Trigonal Cd2Ge2N3Cl3 from first principles

The starting structure is that of Al2O3 (R-3c), with O replaced by equal parts of N and Cl and Al replaced by equal parts of Cd and Ge in one ordered arrangement.

How was it computed?
Structure relaxed by r2SCAN in the program VASP. Also run on that structure: the hybrid HSE06 (VASP). Relaxed separately: PBEsol (Quantum ESPRESSO) and the machine-learned potential SevenNet-0.

Computing times, on virtual CPUs of a shared Intel Xeon server
Method | k-points | One run
r2SCAN (VASP) | 7×7×7 | not given
r2SCAN (GPAW) | 7×7×7 | 11 min on 8 CPUs
PBEsol (Quantum ESPRESSO) | 7×7×7 | not given
HSE06 (VASP) | 4×4×4 | not given
SevenNet-0 | n/a | under 1 s on 1 CPU
One run is the wall time to compute the 10-atom cell from scratch, at fixed geometry with those k-points, plus any analysis of its bands, orbitals and charges, which differs between methods.

Where are the atoms?
The crystal is trigonal (R3). Its primitive cell in extended XYZ format, in Å:
10
Lattice="2.8283 1.6329 6.0421 -2.8283 1.6329 6.0421 0 -3.2659 6.0421" pbc="T T T"
N -2.222 0.082 10.732
N 1.04 -1.966 10.732
N 1.182 1.884 10.732
Cl -0.779 1.639 7.36
Cl -1.03 -1.494 7.36
Cl 1.808 -0.145 7.36
Ge 0 0 5.69
Ge 0 0 16.96
Cd 0 0 2.874
Cd 0 0 10.831

What is known of its stability?
At 0 K, SevenNet-0 finds no imaginary vibration in a supercell of 80 atoms.

What does the calculation predict?
Property | Method and value
Band gap (eV) | r2SCAN gives 1.43, HSE06 gives 2.24, PBEsol gives 1.08
Formation energy (eV/atom) | r2SCAN gives −0.309, PBEsol gives −0.257, SevenNet-0 gives −0.212
Volume per atom (Å³) | r2SCAN gives 16.74, PBEsol gives 16.48, SevenNet-0 gives 17.37
Bulk modulus (GPa) | SevenNet-0 gives 60
Harmonic-mean electron mass (m_e) | r2SCAN gives 0.208
Harmonic-mean hole mass (m_e) | r2SCAN gives 0.96

In r2SCAN the gap is indirect; the valence edge is mainly N p and Cl p.